Trigonal Sr3HfFe2O9 from first principles

The starting structure is a calculated one from the Alexandria database (agm004674391).

Structure relaxed by r2SCAN in the program VASP. Also run on that structure: PBEsol+U (VASP; U = 4 eV on Fe d). Relaxed separately: PBEsol (GPAW).

Computing times, on virtual CPUs of a shared Intel Xeon server
Method | k-points | One run
r2SCAN (VASP) | 7×7×5 | not given
r2SCAN (GPAW) | 7×7×5 | 14 min on 8 CPUs
PBEsol (GPAW) | 7×7×5 | 5.5 min on 8 CPUs
PBEsol+U (VASP) | 7×7×5 | not given
SCAN+rVV10 (VASP) | 7×7×5 | not given
HSE06 (VASP) | 4×4×3 | not given
PBEsol+DMFT (w2dynamics) | 8×8×6 | not given
One run is the wall time to compute the 15-atom cell from scratch, at fixed geometry with those k-points, plus any analysis of its bands, orbitals and charges, which differs between methods. DMFT's k-points and times are for primitive cells, which can have fewer atoms, and one run covers its bands and all the iterations of its loop.

r2SCAN tends to overstate a metal's moments. r2SCAN often misses the gap of magnetic compounds like this one. The density of states is a broadened average over interpolated bands, and can be 20% or more from the value at the Fermi level itself. Bulk Sr3HfFe2O9 was computed with parallel spins. At its relaxed geometry under PBEsol, one antiparallel start ends about 290 meV per magnetic atom higher, and no other order was tried. That test may not hold for r2SCAN, which finds much larger moments.

data_Sr3HfFe2O9
_symmetry_space_group_name_H-M 'P-3m1'
_symmetry_Int_Tables_number 164
_cell_length_a 5.545
_cell_length_b 5.545
_cell_length_c 6.808
_cell_angle_alpha 90
_cell_angle_beta 90
_cell_angle_gamma 120
loop_
_atom_site_label
_atom_site_fract_x
_atom_site_fract_y
_atom_site_fract_z
O1 0 0.5 0
O2 0.3431 0.1715 0.3244
Fe1 0.6667 0.3333 0.1622
Sr1 0 0 0
Sr2 0.3333 0.6667 0.322
Hf1 0 0 0.5

At 0 K, the machine-learned potential SevenNet-0 finds it unstable, with imaginary vibration at the zone centre (down to 74i cm⁻¹).

Formation energy (eV/atom): r2SCAN gives −2.749, PBEsol gives −2.472
Spin moment per atom (μB): r2SCAN gives 0.53, PBEsol gives 0.41, PBEsol+U gives 0.53
Volume per atom (Å³): r2SCAN gives 12.09, PBEsol gives 11.81
Density of states within 0.4 eV of E_F (states/eV per atom): r2SCAN gives 0.09, PBEsol gives 0.29, PBEsol+U gives 0.26

It has no band gap in r2SCAN, and the states at the Fermi level are mainly O p and Fe d. Dynamical mean-field theory (PBEsol+DMFT in w2dynamics; U = 7.2 eV and J = 0.82 eV on Fe d; a static U of 8 eV on O p) describes the paramagnet at 600 K. Such results depend on U and J, and some true Mott insulators stay metals. The paramagnet is a bad metal, in which d electrons of Fe scatter too strongly to form quasiparticles, so it has no mass enhancement. It has unscreened d moments of up to 3.8 μB.